HfPI (P-4m2)

This crystal was derived from HfPCl (P-4m2; itself made from ZrO2 by substitution) by replacing Cl by I.

GPAW relaxed the cell in PBE, with GPAW's PBE PAW data sets, plane waves to 450 eV, Gaussian smearing of 0.1 eV. A copy was also relaxed with the machine-learned potential PET-OMAD-S.

Computing times, on virtual CPUs of a shared server
Method | k-points | One run
PBE (GPAW) | 8×8×6 | 2 min on 2 CPUs
r2SCAN (Quantum ESPRESSO) | 8×8×6 | not given
PET-OMAD-S | n/a | under 1 s on 1 CPU
One run is the wall time to compute the 6-atom cell from scratch, at fixed geometry with those k-points, plus any analysis of its bands, orbitals and charges, which differs between methods.

A machine-learned potential finds that this structure, once disturbed, distorts and gains at least 495 meV per atom. The density of states is a broadened average over interpolated bands, and can be 20% or more from the value at the Fermi level itself. The orbitals' densities at the program's own Fermi level add up to more than the PBE density of states. Two such values in three are over 10% too low, and some by half. The formation energy's elemental references include the I2 molecule and orthorhombic P.

The crystal is tetragonal (P-4m2). Its primitive cell in JSON:
{"lattice_angstrom": [[4.7426, 0.0, 0.0], [0.0, 4.7426, 0.0], [0.0, 0.0, 6.9503]], "species": ["P", "P", "I", "I", "Hf", "Hf"], "fractional": [[0.0, 0.5, 0.7974], [0.5, 0.0, 0.2026], [0.0, 0.5, 0.2865], [0.5, 0.0, 0.7135], [0.0, 0.0, 0.0], [0.5, 0.5, 0.5]]}

Formation energy (eV/atom): PBE gives −0.200, PET-OMAD-S gives −0.233
Volume per atom (Å³): PBE gives 26.05, PET-OMAD-S gives 24.59
Density of states at E_F (states/eV per atom): PBE gives 0.13
Highest phonon at Γ (cm⁻¹): PET-OMAD-S gives 237

It has no band gap in PBE, and the states at the Fermi level are mainly Hf d and P p.

At 0 K, local-orbital PBE in the program CP2K finds it unstable, with imaginary vibration at the zone centre (down to 97i cm⁻¹).